Relaxed structures from a DFT study of InAs (F-43m) with Bi on 3.12% of the As sites (5.6×10²⁰ cm⁻³); periodic array of neutral dopants, at the undoped r2SCAN+rVV10 lattice

They can include metastable forms, forms that only their symmetry keeps from distorting, and reference structures, such as a clean host or a free molecule. Many lattices were held, and may come from another functional.

A doped cell (31 As, 1 Bi and 32 In atoms), relaxed in r2SCAN on the undoped crystal's lattice:
64
Lattice="12.1647 0 0 0 12.1647 0 0 0 12.1647" pbc="T T T"
In 0.001 0 0.004
In 3.04 3.041 0.006
In 9.107 3.047 0.017
In 6.083 6.083 -0.001
In 12.159 6.1 0.018
In 3.047 9.107 0.017
In 9.123 9.123 0
In 6.1 12.159 0.017
As 1.52 1.52 1.522
As 7.603 1.521 1.52
As 4.565 4.564 1.519
As 10.643 4.563 1.522
As 1.521 7.603 1.519
As 7.603 7.603 1.52
As 4.564 10.643 1.522
As 10.642 10.641 1.519
In 3.041 0.001 3.039
In 0.001 3.04 3.04
In 6.101 3.047 3.023
In 3.048 6.101 3.023
In 9.123 6.082 3.04
In 6.082 9.123 3.04
In 12.159 9.106 3.022
In 9.106 12.159 3.022
As 4.597 1.518 4.528
As 10.609 1.523 4.528
As 1.518 4.597 4.527
As 1.524 10.609 4.527
As 7.605 4.564 4.559
As 4.564 7.605 4.559
As 10.642 7.602 4.558
As 7.602 10.642 4.558
In 3.149 3.149 5.978
In 12.059 12.059 5.977
In 6.087 0 6.082
In 9.121 3.04 6.083
In 0 6.087 6.082
In 6.101 6.101 6.075
In 3.041 9.12 6.083
In 9.106 9.106 6.075
Bi 1.522 1.522 7.6
As 7.603 1.52 7.603
As 4.599 4.599 7.608
As 10.611 4.596 7.599
As 1.52 7.603 7.603
As 7.603 7.604 7.602
As 4.596 10.611 7.599
As 10.609 10.609 7.607
In 9.12 0.001 9.123
In 6.088 3.041 9.123
In 3.041 6.088 9.123
In 9.106 6.101 9.128
In 0.001 9.12 9.123
In 6.1 9.107 9.128
In 12.061 3.147 9.229
In 3.147 12.062 9.229
As 7.603 4.565 10.646
As 4.565 7.603 10.646
As 10.642 7.605 10.646
As 7.605 10.642 10.646
As 4.597 1.526 10.679
As 10.611 1.517 10.678
As 1.526 4.597 10.679
As 1.517 10.611 10.678
